Monoclinic BaSrAsSbO6 from first principles

BaSrAsSbO6 was modelled from Ba2BiSbO6 (C2/m) by replacing 50% of the Ba by Sr in an ordered pattern, then replacing Bi by As.

The geometry is from r2SCAN (our DFT code, 500 eV cutoff) under symmetry constraints. Values from the hybrid HSE06 (VASP) and PBEsol (our DFT code) follow a separate relaxation.

Computing times, on virtual CPUs of a shared AMD EPYC server
Method | k-points | One run
r2SCAN (our DFT code) | 5×5×5 | 78 s on 1 CPU
PBEsol (our DFT code) | 5×5×5 | 54 s on 1 CPU
HSE06 (VASP) | 3×3×3 | not given
One run is the wall time to compute the 10-atom cell from scratch, at fixed geometry with those k-points, plus any analysis of its bands, orbitals and charges, which differs between methods. Semilocal runs correct the energies, forces and stresses of HSE06 (VASP) for a coarse k-mesh, and a single run's time leaves them out.

A machine-learned potential finds that this structure, once disturbed, distorts and gains at least 25 meV per atom. Spin-orbit coupling is left out of the properties listed below, though the crystal holds Sb. A static permittivity above about 25 can be sensitive to the pseudopotential for Ba. Programs then differ by 10 to 40%, and two that agree can share an error. The HSE06 k-mesh is coarse, which can put its gap about 0.05 eV off.

Band gap (eV): r2SCAN gives 1.55, HSE06 gives 1.94, PBEsol gives 0.84
Formation energy (eV/atom): r2SCAN gives −2.121, HSE06 gives −1.992, PBEsol gives −2.039
Volume per atom (Å³): r2SCAN gives 14.40, HSE06 gives 14.07, PBEsol gives 13.66
Mean static permittivity: r2SCAN gives 38.6
Bulk modulus (GPa): PBEsol gives 121

In r2SCAN the gap is indirect; the valence edge is mainly O p and As s; the conduction edge is mainly As p, Sb s and O p. The cohesive energies that follow leave out zero-point motion and spin-orbit coupling. Auxiliary-field quantum Monte Carlo (AFQMC, in our DFT code with VASP) gives a cohesive energy of 4.72 ± 0.08 eV/atom at the r2SCAN geometry, while PBEsol gives 5.09, r2SCAN gives 4.73, Hartree-Fock gives 2.39 and the RPA on Hartree-Fock's orbitals gives 4.19.

At 0 K, r2SCAN finds no imaginary vibration at the zone centre.

The crystal is monoclinic (Cm). Its primitive cell in extended XYZ format, in Å:
10
Lattice="5.0714 -2.8719 0.0874 5.0714 2.8719 0.0874 -3.3303 0 4.8855" pbc="T T T"
O 2.104 0 1.012
O 5.052 0 4.051
O 4.426 -1.438 1.73
O 2.332 1.372 3.622
O 2.332 -1.372 3.622
O 4.426 1.438 1.73
Sb 3.375 0 2.445
Sr -0.017 0 3.571
Ba 6.727 0 1.283
As 6.712 0 4.767